Relaxed structures: SrCaRuH6

In SrCaRuH6, every Ru atom was replaced by Fe or Os. Each began in the structure of SrCaRuH6, and the atoms and the lattice relaxed within its symmetry.

SrCaRuH6 (F-43m), relaxed in SCAN (GPAW):
{"group": "F-43m", "cell": {"a": 7.388}, "sites": [["Ca", "4d", 0.25, 0.25, 0.75], ["H", "24f", 0, 0, 0.2309], ["Ru", "4a", 0, 0, 0], ["Sr", "4c", 0.25, 0.25, 0.25]]}

SrCaFeH6 (F-43m), relaxed in PBEsol (VASP):
{"group": "F-43m", "cell": {"a": 7.153}, "sites": [["Ca", "4d", 0.25, 0.25, 0.75], ["Fe", "4a", 0, 0, 0], ["H", "24f", 0, 0, 0.2233], ["Sr", "4c", 0.25, 0.25, 0.25]]}

SrCaFeH6 (F-43m), relaxed in r2SCAN (VASP):
{"group": "F-43m", "cell": {"a": 7.213}, "sites": [["Ca", "4d", 0.25, 0.25, 0.75], ["Fe", "4a", 0, 0, 0], ["H", "24f", 0, 0, 0.2227], ["Sr", "4c", 0.25, 0.25, 0.25]]}

SrCaFeH6 (F-43m), relaxed in SCAN (GPAW):
{"group": "F-43m", "cell": {"a": 7.202}, "sites": [["Ca", "4d", 0.25, 0.25, 0.75], ["Fe", "4a", 0, 0, 0], ["H", "24f", 0, 0, 0.2234], ["Sr", "4c", 0.25, 0.25, 0.25]]}

SrCaOsH6 (F-43m), relaxed in HSE06 (VASP):
{"group": "F-43m", "cell": {"a": 7.428}, "sites": [["Ca", "4d", 0.25, 0.25, 0.75], ["H", "24f", 0, 0, 0.232], ["Os", "4a", 0, 0, 0], ["Sr", "4c", 0.25, 0.25, 0.25]]}

SrCaOsH6 (F-43m), relaxed in SCAN (GPAW):
{"group": "F-43m", "cell": {"a": 7.402}, "sites": [["Ca", "4d", 0.25, 0.25, 0.75], ["H", "24f", 0, 0, 0.2304], ["Os", "4a", 0, 0, 0], ["Sr", "4c", 0.25, 0.25, 0.25]]}
